Magnetic moments of V6PbO15 (Cm)

The starting structure is Materials Project mp-1216895.

Method
VASP relaxed the atoms and the lattice in PBE+U, with PBE PAW potentials (O, V_pv, Pb_d), a 520 eV cutoff, Gaussian smearing of 0.05 eV, U = 3.25 eV on V d and 6×6×3 k-points along the computed cell's own vectors. r2SCAN was run once at that geometry, with no U, from the same starting spins. The spins are collinear and spin–orbit coupling is left out, so no moment has an orbital part. An atom's moment is the part within a sphere round it, so the atoms' moments needn't add up to the cell's. In a test, such moments on V to Ni lay typically 0.2 to 0.4 μB from measured ordered moments. In a test, a search of spin orders like the one below ended with antiparallel spins for three in four known antiferromagnets, and with parallel ones for seven in eight ferromagnets.

Computing times, on virtual CPUs of a shared Intel Xeon server
Method | k-points | Work | Runs | Total CPU time
PBE+U (VASP) | 6×6×3 | 1 cell of 22 atoms, relaxed | 4 | 4 h
r2SCAN (VASP) | 6×6×3 | 1 cell of 22 atoms, fixed geometry | 1 | 2.5 h
A total includes any relaxation, mostly from another method's geometry, and further runs for band edges, spin states, other properties or references, whose cells and meshes can differ.

The PBE+U formation energy is against the pure elements, each relaxed by the same method but with no U on V. It includes the fitted corrections of Wang et al. (2021) that the Materials Project uses: −0.687 eV for each O and −1.700 eV for each V. In a test on known compounds, such values lay typically 0.05 eV per atom from measured enthalpies, and over 0.18 in one case of ten. It doesn't show whether the crystal is stable against other compounds.

Structure
The crystal is monoclinic, Cm (No. 8), with a = 15.706 Å, b = 3.735 Å, c = 10.393 Å, β = 110.8°. These and the sites are of the conventional cell, and the computed one has 22 atoms.

Element | Site | Position | Spin moment in PBE+U (μB) | Spin moment in r2SCAN (μB)
O | 2a | 0.4381, 0, 0.2280 | −0.08 | −0.09
O | 2a | 0.5641, 0, 0.7812 | −0.01 | −0.03
O | 2a | 0.1068, 0, 0.2634 | 0.00 | −0.02
O | 2a | 0.8738, 0, 0.7294 | −0.01 | −0.05
O | 2a | 0.2491, 0, 0.5686 | −0.02 | −0.02
O | 2a | 0.7620, 0, 0.4245 | −0.02 | −0.02
O | 2a | 0.9994, 0, 0.9955 | 0.00 | −0.05
O | 2a | 0.6333, 0, 0.0733 | 0.00 | −0.02
O | 2a | 0.3667, 0, 0.9285 | −0.02 | −0.03
O | 2a | 0.2607, 0, 0.2247 | −0.04 | −0.06
O | 2a | 0.7349, 0, 0.7876 | −0.03 | −0.05
O | 2a | 0.8158, 0, 0.0465 | 0.00 | −0.02
O | 2a | 0.1842, 0, 0.9554 | −0.01 | −0.01
O | 2a | 0.3997, 0, 0.4707 | −0.01 | −0.02
O | 2a | 0.6081, 0, 0.5204 | −0.07 | −0.08
V | 2a | 0.3344, 0, 0.1000 | 1.01 | 0.77
V | 2a | 0.6648, 0, 0.8960 | 0.07 | 0.16
V | 2a | 0.1153, 0, 0.1078 | 0.01 | 0.19
V | 2a | 0.8757, 0, 0.8896 | 0.06 | 0.30
V | 2a | 0.2875, 0, 0.4088 | 0.12 | 0.21
V | 2a | 0.7246, 0, 0.5895 | 1.01 | 0.86
Pb | 2a | 0.0053, 0, 0.4047 | −0.01 | −0.01

Results
Net spin moment of the 22-atom cell: PBE+U gives 2.00 μB, r2SCAN gives 2.00 μB
Formation energy: PBE+U gives −2.288 eV/atom
Volume: PBE+U gives 12.96 Å³ per atom

In PBE+U the state given has parallel spins, and a gap at the computed k-points. Its spins started with sizes of 3 μB on V. The crystal was first relaxed from a start with parallel spins, and one other pattern of signs was then tried at that geometry. The first state is the one given. The other had antiparallel spins that cancel, and lay within 1 meV per atom of V of it, above or below. So small a difference leaves the true order open. The relaxation kept the symmetry of the atoms and their starting spins. Any distortions of under 0.02 Å were then averaged out.